Relaxed structures: InGa2Bi3

One point defect at a time was put into InGa2Bi3: In vacancy; Bi vacancy (next to 1 Ga and 3 In); Li interstitial. The perfect cell has 24 atoms. Its lattice was held, and the atoms relaxed.

A neutral In vacancy in InGa2Bi3 (P3m1), 24-atom cell, relaxed in PBE (GPAW):
{"group": "P3m1", "cell": {"a": 9.285, "c": 11.415}, "sites": [["Bi", "1a", 0, 0, 0.3573], ["Bi", "1b", "1/3", "2/3", 0.6788], ["Bi", "1c", "2/3", "1/3", 0.9922], ["Bi", "3d", 0.0017, 0.5008, 0.3254], ["Bi", "3d", 0.1639, 0.3278, 0.0022], ["Bi", "3d", 0.2741, 0.1371, 0.6647], ["Ga", "1b", "1/3", "2/3", 0.9253], ["Ga", "1c", "2/3", "1/3", 0.2422], ["Ga", "3d", 0.1595, 0.3189, 0.2507], ["Ga", "3d", 0.3321, 0.166, 0.9083], ["In", "3d", 0.5095, 0.0189, 0.5899]]}

A neutral Bi vacancy (next to 1 Ga and 3 In) in InGa2Bi3 (P3m1), 24-atom cell, relaxed in PBE (GPAW):
{"group": "P3m1", "cell": {"a": 9.285, "c": 11.415}, "sites": [["Bi", "1b", "1/3", "2/3", 0.0063], ["Bi", "1c", "2/3", "1/3", 0.3286], ["Bi", "3d", 0.022, 0.511, 0.6634], ["Bi", "3d", 0.1633, 0.3266, 0.327], ["Bi", "3d", 0.3441, 0.1721, 0.9935], ["Ga", "1a", 0, 0, 0.9585], ["Ga", "1b", "1/3", "2/3", 0.2574], ["Ga", "3d", 0.0094, 0.5047, 0.9074], ["Ga", "3d", 0.3342, 0.1671, 0.2416], ["In", "1c", "2/3", "1/3", 0.5979], ["In", "3d", 0.1269, 0.2538, 0.5912]]}

A neutral Li interstitial in InGa2Bi3 (P3m1), 24-atom cell, relaxed in PBE (GPAW):
{"group": "P3m1", "cell": {"a": 9.285, "c": 11.415}, "sites": [["Bi", "1a", 0, 0, 0.9994], ["Bi", "1b", "1/3", "2/3", 0.301], ["Bi", "1c", "2/3", "1/3", 0.6715], ["Bi", "3d", 0.1722, 0.3445, 0.6732], ["Bi", "3d", 0.3337, 0.1669, 0.3176], ["Bi", "3d", 0.5016, 0.0032, 0.9937], ["Ga", "1a", 0, 0, 0.2456], ["Ga", "1c", "2/3", "1/3", 0.9138], ["Ga", "3d", 0.1678, 0.3356, 0.9199], ["Ga", "3d", 0.5026, 0.0052, 0.2374], ["In", "1b", "1/3", "2/3", 0.555], ["In", "3d", 0.3327, 0.1664, 0.5758], ["Li", "1a", 0, 0, 0.7416]]}
